Relaxed structures: Sn4GeS3Te2

A uniaxial stress strained Sn4GeS3Te2 along [010]. Positive strain is tensile. Indices refer to the conventional cell of the ordered crystal (Cm). On the hexagonal axes of the simpler crystal in which S and Ge aren't told apart, [010] is of the type <11-20>. The atoms and the rest of the lattice relaxed, so that the only stress is the imposed one.

Sn4GeS3Te2 (Cm), +1.5% uniaxial strain along [010], relaxed in PBEsol:
{"group": "Cm", "cell": {"a": 7.178, "b": 4.221, "c": 17.144, "beta": 98.51}, "sites": [["Ge", "2a", 0.0058, 0, 0.021], ["S", "2a", 0.0995, 0, 0.2998], ["S", "2a", 0.2032, 0.5, 0.111], ["S", "2a", 0.4957, 0, 0.4887], ["Sn", "2a", 0.1011, 0.5, 0.8038], ["Sn", "2a", 0.1927, 0, 0.5728], ["Sn", "2a", 0.2968, 0.5, 0.3847], ["Sn", "2a", 0.3994, 0, 0.1952], ["Te", "2a", 0.308, 0, 0.9279], ["Te", "2a", 0.3978, 0.5, 0.6952]]}

Sn4GeS3Te2 (Cm), +3% uniaxial strain along [010], relaxed in PBEsol:
{"group": "Cm", "cell": {"a": 7.143, "b": 4.283, "c": 17.068, "beta": 98.91}, "sites": [["Ge", "2a", 0.0012, 0, 0.0212], ["S", "2a", 0.1015, 0, 0.2998], ["S", "2a", 0.2045, 0.5, 0.1112], ["S", "2a", 0.4975, 0, 0.4886], ["Sn", "2a", 0.1, 0.5, 0.8038], ["Sn", "2a", 0.1942, 0, 0.5725], ["Sn", "2a", 0.2979, 0.5, 0.3845], ["Sn", "2a", 0.398, 0, 0.1952], ["Te", "2a", 0.3069, 0, 0.9279], ["Te", "2a", 0.3984, 0.5, 0.6952]]}

Sn4GeS3Te2 (Cm), +4.5% uniaxial strain along [010], relaxed in PBEsol (doubtful):
{"group": "Cm", "cell": {"a": 7.116, "b": 4.346, "c": 16.978, "beta": 99.3}, "sites": [["Ge", "2a", 0.4967, 0.5, 0.0214], ["S", "2a", 0.1032, 0, 0.2998], ["S", "2a", 0.2058, 0.5, 0.1114], ["S", "2a", 0.4992, 0, 0.4885], ["Sn", "2a", 0.0989, 0.5, 0.8039], ["Sn", "2a", 0.1958, 0, 0.5723], ["Sn", "2a", 0.299, 0.5, 0.3845], ["Sn", "2a", 0.3968, 0, 0.1952], ["Te", "2a", 0.3057, 0, 0.9279], ["Te", "2a", 0.3989, 0.5, 0.6951]]}

Sn4GeS3Te2 (Cm), +4.5% uniaxial strain along [010], other dimensions held, relaxed in PBEsol:
{"group": "Cm", "cell": {"a": 7.206, "b": 4.346, "c": 17.229, "beta": 98.09}, "sites": [["Ge", "2a", 0.0279, 0, 0.9792], ["S", "2a", 0.281, 0, 0.8899], ["S", "2a", 0.3812, 0.5, 0.7007], ["S", "2a", 0.4846, 0, 0.5117], ["Sn", "2a", 0.1169, 0.5, 0.8035], ["Sn", "2a", 0.2101, 0, 0.6137], ["Sn", "2a", 0.3069, 0.5, 0.4257], ["Sn", "2a", 0.4082, 0, 0.1955], ["Te", "2a", 0.0922, 0, 0.3055], ["Te", "2a", 0.1909, 0.5, 0.0748]]}
